Relaxed structures: ScCo2Si2

Films of ScCo2Si2 with (100) faces were cut to different thicknesses. Each has the bulk's composition, and bare surfaces. Indices refer to the conventional cell of the ordered crystal (I4/mmm). The in-plane lattice was held at the bulk's, and all atoms relaxed.

ScCo2Si2 (I4/mmm), relaxed in PBEsol (GPAW):
{"group": "I4/mmm", "cell": {"a": 3.735, "c": 9.552}, "sites": [["Co", "4d", 0, 0.5, 0.25], ["Sc", "2a", 0, 0, 0], ["Si", "4e", 0, 0, 0.3764]]}

The (100) surface of ScCo2Si2 (I4/mmm), 3.7 Å film, relaxed in PBEsol (GPAW):
10
Lattice="9.5525 0 0 0 3.7353 0 0 0 14.8677" pbc="T T F"
Si 1.236 1.868 6.127
Si 8.316 1.868 6.127
Co 2.297 0 6.755
Co 7.255 0 6.755
Sc 4.776 1.868 7.095
Sc 0 0 7.773
Co 2.479 1.868 8.112
Co 7.074 1.868 8.112
Si 3.54 0 8.741
Si 6.013 0 8.741

The (100) surface of ScCo2Si2 (I4/mmm), 5.6 Å film, relaxed in PBEsol (GPAW):
15
Lattice="9.5525 0 0 0 3.7353 0 0 0 16.7354" pbc="T T F"
Si 1.211 1.868 6.402
Si 8.342 1.868 6.402
Co 2.382 0 6.557
Co 7.17 0 6.557
Sc 4.776 1.868 6.661
Sc 0 0 8.368
Si 3.59 0 8.368
Si 5.962 0 8.368
Co 2.372 1.868 8.368
Co 7.18 1.868 8.368
Sc 4.776 1.868 10.074
Co 2.382 0 10.178
Co 7.17 0 10.178
Si 1.211 1.868 10.334
Si 8.342 1.868 10.334

The (100) surface of ScCo2Si2 (I4/mmm), 7.5 Å film, relaxed in PBEsol (GPAW):
20
Lattice="9.5525 0 0 0 3.7353 0 0 0 18.6031" pbc="T T F"
Si 1.234 1.868 6.361
Si 8.318 1.868 6.361
Co 2.405 0 6.578
Co 7.147 0 6.578
Sc 4.776 1.868 6.728
Sc 0 0 8.228
Co 2.399 1.868 8.335
Co 7.154 1.868 8.335
Si 3.594 0 8.433
Si 5.959 0 8.433
Si 1.182 1.868 10.17
Si 8.37 1.868 10.17
Co 2.378 0 10.268
Co 7.175 0 10.268
Sc 4.776 1.868 10.375
Sc 0 0 11.875
Co 2.371 1.868 12.025
Co 7.181 1.868 12.025
Si 3.542 0 12.243
Si 6.011 0 12.243
